Tetragonal Pt6InBi from first principles

This crystal was built from Pt6InSb (P4/mmm; itself made from Pt3Pb by substitution) by replacing Sb by Bi.

How was it computed?
We optimised the atoms and lattice with plane-wave PBE in VASP, keeping the symmetry. For comparison we relaxed it with the machine-learned potential PET-MAD-S 1.6.

Computing times, on virtual CPUs of a shared server
Method | k-points | One run
PBE (VASP) | 10×10×5 | 1.9 min on 2 CPUs
TPSS (VASP) | 10×10×5 | 3 min on 4 CPUs
PET-MAD-S 1.6 | n/a | under 1 s on 1 CPU
One run is the wall time to compute the 8-atom cell from scratch, at fixed geometry with those k-points, plus any analysis of its bands, orbitals and charges, which differs between methods.

The density of states is a broadened average over interpolated bands, and can be 20% or more from the value at the Fermi level itself.

What does the calculation predict?
Formation energy (eV/atom): PBE gives −0.205, PET-MAD-S 1.6 gives −0.265
Volume per atom (Å³): PBE gives 17.30, PET-MAD-S 1.6 gives 16.94
Bulk modulus (GPa): PET-MAD-S 1.6 gives 177
Density of states at E_F (states/eV per atom): PBE gives 0.44

It has no band gap in PBE, and the states at the Fermi level are mainly Pt d.

What is known of its stability?
At 0 K, PET-MAD-S 1.6 finds no imaginary vibration in a supercell of 32 atoms.

Where are the atoms?
{"space_group": "P4/mmm (No. 123)", "abc_angstrom": [4.103, 4.103, 8.224], "angles": [90, 90, 90], "sites": [["In", "1b", 0, 0, 0.5], ["Bi", "1a", 0, 0, 0], ["Pt", "4i", 0, 0.5, 0.2588], ["Pt", "1c", 0.5, 0.5, 0], ["Pt", "1d", 0.5, 0.5, 0.5]]}